Orthorhombic ScNb5 from first principles

ScNb5 was derived from ScMo5 (Cmmm) by replacing Mo by Nb.

Our DFT code relaxed the cell in r2SCAN, with our DFT code's soft PAW datasets, plane waves to 500 eV, Gaussian smearing of 0.1 eV. A copy was also relaxed with PBEsol (our DFT code).

Computing times, on virtual CPUs of a shared AMD EPYC server
Method | k-points | One run
r2SCAN (our DFT code) | 9×9×8 | 57 s on 1 CPU
PBEsol (our DFT code) | 9×9×8 | 40 s on 1 CPU
OFR2 (VASP) | 9×9×8 | not given
rSCAN (VASP) | 9×9×8 | not given
HSE06 (our DFT code) | 7×7×7 | 63 s on 4 CPUs
One run is the wall time to compute the 6-atom cell from scratch, at fixed geometry with those k-points, plus any analysis of its bands, orbitals and charges, which differs between methods.

The plasma energy is the unscreened one, from the bands' slopes on the Fermi surface, which was sampled on a fine grid of its own, and not on the k-mesh. It is not the plasmon's energy, which is shifted by transitions between bands. Among metals that have been measured, Drude fits to optical data mostly come within 10% of such values for simple and noble metals. They are up to about 40% lower for transition metals and their compounds, and lower still for strongly correlated ones. The mean over directions is a root mean square. The product ρλ of resistivity and mean free path follows from the Fermi surface alone, which was sampled on a fine grid of its own, and not on the k-mesh. It assumes one mean free path λ for all electrons, and gives neither ρ nor λ by itself. The smaller it is, the less resistivity a thin film's or wire's surfaces add. As a guide to real films it is rough: among metals that have been measured, fits to resistivity against thickness match it for some, and are larger for most, at times tenfold. The mean over directions is a harmonic one.

Property | Method and value
Formation energy (eV/atom) | r2SCAN gives 0.097, PBEsol gives 0.094
Volume per atom (Å³) | r2SCAN gives 18.72, PBEsol gives 18.11
Drude plasma energy (mean over directions), in eV | r2SCAN gives 5.00, PBEsol gives 5.27
Resistivity times mean free path, ρλ (mean over directions), in 10⁻¹⁶ Ω m² | r2SCAN gives 7.89, PBEsol gives 6.91

It has no band gap in r2SCAN, and the states at the Fermi level are mainly Nb d. It has none in HSE06 either.

At 0 K, r2SCAN finds an imaginary vibration in a supercell of 162 atoms, which may only come from too few k-points, though PBEsol finds no imaginary vibration in a supercell of 162 atoms. In r2SCAN it is unstable against its elements.

Orthorhombic, Cmmm (No. 65), with a = 4.744 Å, b = 9.937 Å, c = 4.766 Å
Sc 2a (0, 0, 0)
Nb 2c (0, 1/2, 1/2), 4i (0, 0.325, 0), 4j (0, 0.177, 1/2)